Relaxed structures: In3Ga2As5

Films of In3Ga2As5 with (100) faces were cut to different thicknesses. Each has the bulk's composition, and bare surfaces. Indices refer to the conventional cell of the ordered crystal (C2). On the cubic axes of the simpler crystal in which Ga and In aren't told apart, (100) is of the type {310}. The in-plane lattice was held at the bulk's, and all atoms relaxed.

In3Ga2As5 (C2), relaxed in r2SCAN+D3(BJ):
{"group": "C2", "cell": {"a": 13.145, "b": 5.905, "c": 9.302, "beta": 134.71}, "sites": [["As", "2a", 0, 0.8312, 0], ["As", "4c", 0.1149, 0.3002, 0.8178], ["As", "4c", 0.2055, 0.7832, 0.6143], ["Ga", "4c", 0.199, 0.0513, 0.0952], ["In", "2b", 0, 0.0494, 0.5], ["In", "4c", 0.0957, 0.55, 0.2921]]}

The (100) surface of In3Ga2As5 (C2), 4.7 Å film, relaxed in r2SCAN:
10
Lattice="5.934 0 0 0 9.349 0 0 0 16.8451" pbc="T T F"
As 1.249 8.107 6.658
In 0.925 2.374 6.999
Ga 2.937 6.357 7.138
As 5.041 7.497 7.782
In 3.079 0.026 8.423
As 1.837 4.701 8.423
As 5.041 1.904 9.063
Ga 2.937 3.044 9.707
In 0.925 7.028 9.846
As 1.249 1.294 10.187

The (100) surface of In3Ga2As5 (C2), 4.7 Å film, relaxed in PBEsol:
10
Lattice="5.919 0 0 0 9.3248 0 0 0 16.8451" pbc="T T F"
As 1.192 8.122 6.669
In 1.046 2.255 7.057
Ga 2.88 6.367 7.149
As 5.025 7.438 7.842
In 3.109 0.026 8.423
As 1.762 4.688 8.423
As 5.025 1.939 9.003
Ga 2.88 3.01 9.697
In 1.046 7.122 9.788
As 1.192 1.255 10.177

The (100) surface of In3Ga2As5 (C2), 4.7 Å film, relaxed in r2SCAN+D3(BJ):
10
Lattice="5.9054 0 0 0 9.3026 0 0 0 16.8451" pbc="T T F"
As 1.245 8.079 6.652
In 0.915 2.364 6.984
Ga 2.921 6.324 7.134
As 5.024 7.457 7.781
In 3.073 0.026 8.423
As 1.818 4.677 8.423
As 5.024 1.898 9.065
Ga 2.921 3.03 9.711
In 0.915 6.991 9.861
As 1.245 1.276 10.193

The (100) surface of In3Ga2As5 (C2), 9.4 Å film, relaxed in r2SCAN:
20
Lattice="5.934 0 0 0 9.349 0 0 0 21.526" pbc="T T F"
As 1.021 0.299 6.545
As 5.139 7.996 7.066
Ga 4.204 4.6 7.318
In 0.457 2.524 7.82
In 3.109 9.289 8.297
As 1.895 4.693 8.381
In 0.193 6.721 9.182
As 4.444 1.946 9.509
Ga 3.072 3.824 10.389
As 1.686 8.498 10.432
Ga 0.105 0.929 11.137
As 4.653 5.604 11.094
As 1.477 2.807 12.017
In 3.16 7.381 12.344
As 4.862 0.06 13.146
In 0.142 4.813 13.229
In 3.424 2.229 13.706
Ga 1.237 0.153 14.208
As 2.172 6.106 14.46
As 3.988 4.454 14.981

The (100) surface of In3Ga2As5 (C2), 9.4 Å film, relaxed in PBEsol:
20
Lattice="5.919 0 0 0 9.3248 0 0 0 21.526" pbc="T T F"
As 0.982 0.279 6.579
As 5.106 7.946 7.107
Ga 4.359 4.82 7.521
In 0.479 2.499 7.889
In 3.081 9.258 8.3
As 1.891 4.699 8.361
In 0.22 6.678 9.221
As 4.381 1.956 9.498
Ga 2.995 3.818 10.396
As 1.661 8.5 10.435
Ga 0.036 0.923 11.13
As 4.62 5.565 11.091
As 1.422 2.785 12.028
In 3.18 7.387 12.305
As 4.85 0.042 13.165
In 0.122 4.808 13.226
In 3.438 2.242 13.637
Ga 1.399 9.246 14.005
As 2.147 6.119 14.419
As 3.942 4.462 14.947

The (100) surface of In3Ga2As5 (C2), 9.4 Å film, relaxed in r2SCAN+D3(BJ):
20
Lattice="5.9054 0 0 0 9.3026 0 0 0 21.526" pbc="T T F"
As 1.005 0.265 6.547
As 5.088 7.921 7.097
Ga 4.203 4.726 7.215
In 0.469 2.492 7.833
In 3.083 9.241 8.313
As 1.894 4.676 8.357
In 0.212 6.666 9.203
As 4.427 1.933 9.515
Ga 3.049 3.807 10.369
As 1.67 8.459 10.438
As 4.622 5.573 11.088
Ga 0.096 0.923 11.157
As 1.474 2.797 12.011
In 3.164 7.366 12.323
As 4.846 0.053 13.169
In 0.13 4.791 13.213
In 3.421 2.237 13.693
Ga 1.25 0.003 14.311
As 2.135 6.111 14.429
As 3.958 4.464 14.979

The (100) surface of In3Ga2As5 (C2), 14.0 Å film, relaxed in r2SCAN:
30
Lattice="5.934 0 0 0 9.349 0 0 0 26.207" pbc="T T F"
Ga 2.924 7.12 6.17
As 1.155 0.26 6.58
As 5.278 7.989 7.228
In 0.697 2.518 7.908
As 2.077 4.744 8.172
In 3.255 9.347 8.474
In 0.347 6.503 9.247
As 4.646 1.984 9.537
Ga 3.169 3.863 10.217
As 1.712 8.465 10.417
As 4.642 5.602 11.132
Ga 0.298 0.984 11.223
As 1.753 2.85 11.986
In 3.283 7.537 12.281
As 4.947 0.052 13.103
In 0.241 4.727 13.103
In 3.283 1.916 13.926
As 1.753 6.604 14.221
Ga 0.298 8.47 14.984
As 4.642 3.851 15.075
As 1.712 0.988 15.79
Ga 3.169 5.59 15.99
As 4.646 7.469 16.67
In 0.347 2.951 16.96
In 3.255 0.106 17.733
As 2.077 4.709 18.035
In 0.697 6.936 18.299
As 5.278 1.465 18.979
As 1.155 9.193 19.627
Ga 2.924 2.334 20.037

The (100) surface of In3Ga2As5 (C2), 14.0 Å film, relaxed in PBEsol:
30
Lattice="5.919 0 0 0 9.3248 0 0 0 26.207" pbc="T T F"
Ga 2.795 7.086 6.434
As 1.168 0.243 6.612
As 5.26 7.963 7.221
In 0.736 2.491 7.949
As 2.074 4.746 8.176
In 3.261 0.012 8.505
In 0.335 6.496 9.248
As 4.642 1.993 9.551
Ga 3.16 3.871 10.223
As 1.709 8.438 10.428
As 4.644 5.593 11.142
Ga 0.305 0.986 11.222
As 1.759 2.845 11.988
In 3.285 7.521 12.287
As 4.947 0.052 13.103
In 0.254 4.715 13.103
In 3.285 1.908 13.92
As 1.759 6.584 14.219
Ga 0.305 8.443 14.985
As 4.644 3.836 15.065
As 1.709 0.991 15.779
Ga 3.16 5.558 15.984
As 4.642 7.436 16.656
In 0.335 2.933 16.959
In 3.261 0.093 17.702
As 2.074 4.683 18.031
In 0.736 6.938 18.258
As 5.26 1.466 18.986
As 1.168 9.186 19.595
Ga 2.795 2.343 19.773

The (100) surface of In3Ga2As5 (C2), 14.0 Å film, relaxed in r2SCAN+D3(BJ):
30
Lattice="5.9054 0 0 0 9.3026 0 0 0 26.207" pbc="T T F"
Ga 2.918 7.019 6.171
As 1.144 0.248 6.591
As 5.245 7.934 7.252
In 0.695 2.5 7.917
As 2.074 4.722 8.184
In 3.233 9.294 8.483
In 0.345 6.465 9.264
As 4.623 1.971 9.547
Ga 3.156 3.843 10.228
As 1.704 8.42 10.429
As 4.619 5.573 11.142
Ga 0.295 0.977 11.225
As 1.743 2.834 11.987
In 3.268 7.502 12.289
As 4.928 0.052 13.103
In 0.242 4.703 13.103
In 3.268 1.905 13.918
As 1.743 6.572 14.22
Ga 0.295 8.43 14.982
As 4.619 3.833 15.065
As 1.704 0.987 15.778
Ga 3.156 5.564 15.979
As 4.623 7.436 16.66
In 0.345 2.942 16.943
In 3.233 0.113 17.724
As 2.074 4.685 18.023
In 0.695 6.907 18.29
As 5.245 1.473 18.955
As 1.144 9.159 19.616
Ga 2.918 2.388 20.036

The (100) surface of In3Ga2As5 (C2), 18.7 Å film, relaxed in r2SCAN:
40
Lattice="5.934 0 0 0 9.349 0 0 0 30.8879" pbc="T T F"
Ga 2.928 7.111 6.176
As 1.152 0.263 6.565
As 5.273 7.994 7.217
In 0.7 2.513 7.902
As 2.085 4.732 8.177
In 3.245 0.003 8.467
In 0.35 6.499 9.225
As 4.651 1.979 9.531
Ga 3.18 3.852 10.226
As 1.698 8.466 10.406
As 4.648 5.612 11.112
Ga 0.281 0.979 11.231
As 1.766 2.819 11.993
In 3.296 7.559 12.253
As 4.935 0.069 13.128
In 0.273 4.723 13.054
In 3.244 1.912 13.995
As 1.77 6.609 14.179
As 4.652 3.893 15.01
Ga 0.313 8.44 14.974
As 1.685 0.913 15.878
Ga 3.28 5.714 15.914
As 4.737 7.545 16.709
In 0.277 2.894 16.893
In 3.24 0.082 17.834
As 1.968 4.736 17.76
In 0.329 6.595 18.635
As 4.733 1.986 18.895
Ga 3.248 3.826 19.657
As 1.681 8.542 19.776
As 4.665 5.688 20.481
Ga 0.213 0.953 20.662
As 1.684 2.826 21.357
In 3.317 7.655 21.663
In 0.278 4.802 22.421
As 5.052 0.073 22.711
In 3.667 2.292 22.986
As 2.306 6.16 23.671
As 4.119 4.543 24.323
Ga 5.895 7.043 24.712

The (100) surface of In3Ga2As5 (C2), 18.7 Å film, relaxed in PBEsol:
40
Lattice="5.919 0 0 0 9.3248 0 0 0 30.8879" pbc="T T F"
Ga 2.789 7.07 6.465
As 1.164 0.243 6.605
As 5.252 7.967 7.218
In 0.737 2.482 7.951
As 2.08 4.73 8.195
In 3.248 0.016 8.506
In 0.333 6.49 9.233
As 4.646 1.986 9.553
Ga 3.171 3.857 10.244
As 1.692 8.436 10.424
As 4.647 5.603 11.132
Ga 0.286 0.977 11.239
As 1.772 2.808 12.003
In 3.296 7.544 12.267
As 4.93 0.073 13.137
In 0.283 4.706 13.061
In 3.245 1.908 14.002
As 1.772 6.588 14.18
As 4.65 3.883 15.012
Ga 0.32 8.415 14.975
As 1.69 0.909 15.876
Ga 3.28 5.702 15.913
As 4.731 7.53 16.708
In 0.286 2.885 16.886
In 3.243 0.087 17.827
As 1.97 4.72 17.751
In 0.336 6.573 18.621
As 4.731 1.984 18.885
Ga 3.245 3.816 19.649
As 1.688 8.514 19.756
As 4.651 5.682 20.464
Ga 0.212 0.936 20.644
As 1.686 2.807 21.335
In 3.292 7.628 21.655
In 0.288 4.777 22.382
As 5.04 0.063 22.693
In 3.697 2.31 22.937
As 2.292 6.15 23.67
As 4.123 4.55 24.283
Ga 5.749 7.047 24.423

The (100) surface of In3Ga2As5 (C2), 18.7 Å film, relaxed in r2SCAN+D3(BJ):
40
Lattice="5.9054 0 0 0 9.3026 0 0 0 30.8879" pbc="T T F"
Ga 2.92 7.021 6.184
As 1.142 0.257 6.588
As 5.241 7.945 7.252
In 0.697 2.502 7.923
As 2.083 4.714 8.201
In 3.223 0.001 8.487
In 0.348 6.465 9.252
As 4.626 1.971 9.552
Ga 3.166 3.836 10.248
As 1.689 8.424 10.429
As 4.626 5.586 11.134
Ga 0.278 0.975 11.244
As 1.757 2.805 12.004
In 3.282 7.526 12.27
As 4.914 0.073 13.139
In 0.273 4.699 13.066
In 3.227 1.903 14
As 1.762 6.576 14.186
As 4.629 3.873 15.013
Ga 0.312 8.398 14.975
As 1.676 0.908 15.875
Ga 3.265 5.686 15.913
As 4.714 7.509 16.702
In 0.274 2.878 16.888
As 1.962 4.708 17.749
In 3.226 0.082 17.822
In 0.33 6.558 18.617
As 4.709 1.976 18.884
Ga 3.23 3.806 19.644
As 1.674 8.498 19.754
As 4.642 5.66 20.459
Ga 0.213 0.946 20.639
As 1.674 2.811 21.336
In 3.3 7.619 21.636
In 0.271 4.781 22.401
As 5.036 0.067 22.687
In 3.649 2.28 22.965
As 2.289 6.139 23.636
As 4.095 4.525 24.3
Ga 5.873 7.063 24.704
